Crystal record: RbMoSeO6 (P312)

RbMoSeO6 was built from RbMoTeO6 (P312) by replacing Te by Se.

How was it computed?
Structure relaxed by r2SCAN in our DFT code. Relaxed separately: the machine-learned potential MACE-MPA-0.

Computing times, on virtual CPUs of a shared AMD EPYC server
Method | k-points | One run
r2SCAN (our DFT code) | 7×7×5 | 43 s on 1 CPU
r2SCAN (VASP) | 7×7×5 | not given
SCAN (GPAW) | 7×7×5 | not given
r2SCAN-L (VASP) | 7×7×5 | not given
HSE06 (our DFT code) | 7×7×5 | 63 s on 4 CPUs
MACE-MPA-0 | n/a | under 1 s on 1 CPU
PBEsol+DMFT (w2dynamics) | 8×8×6 | not given
One run is the wall time to compute the 9-atom cell from scratch, at fixed geometry with those k-points, plus any analysis of its bands, orbitals and charges, which differs between methods. DMFT's k-points and times are for primitive cells, which can have fewer atoms, and one run covers its bands and all the iterations of its loop.

The density of states is a broadened average over interpolated bands, and can be 20% or more from the value at the Fermi level itself. A review of the runs doubts the band gap and density of states from r2SCAN (our DFT code), SCAN (GPAW), r2SCAN-L (VASP) and HSE06 (our DFT code), as a missing or small moment may come from starting with too little spin, or none.

Where are the atoms?
The crystal is trigonal (P312). Its primitive cell in fractional coordinates:
a, b, c = 5.131, 5.131, 6.244 Å; α, β, γ = 90°, 90°, 120°
O 0.4111 0.0106 0.6738
O 0.9894 0.4005 0.6738
O 0.5995 0.5889 0.6738
O 0.9894 0.5889 0.3262
O 0.5995 0.0106 0.3262
O 0.4111 0.4005 0.3262
Rb 0 0 0
Mo 0.3333 0.6667 0.5
Se 0.6667 0.3333 0.5

What does the calculation predict?
Formation energy (eV/atom): r2SCAN gives −1.461
Volume per atom (Å³): r2SCAN gives 15.82, MACE-MPA-0 gives 16.99
Bulk modulus (GPa): MACE-MPA-0 gives 40
Density of states at E_F (states/eV per atom): r2SCAN gives 0.19

It has no band gap in r2SCAN, and the states at the Fermi level are mainly Mo d and O p. It has none in HSE06 either. Dynamical mean-field theory (PBEsol+DMFT in w2dynamics; U = 3.7 eV and J = 0.53 eV on Mo d; a static U of 8 eV on O p and 3 eV on Se p) describes the paramagnet at 600 K. Such results depend on U and J, and some true Mott insulators stay metals. The paramagnet is a Fermi liquid. It has a mass enhancement of 1.2 and no large unscreened d moment.

What is known of its stability?
At 0 K, PBEsol in our DFT code finds it unstable, with imaginary vibration at the zone centre (down to 62i cm⁻¹).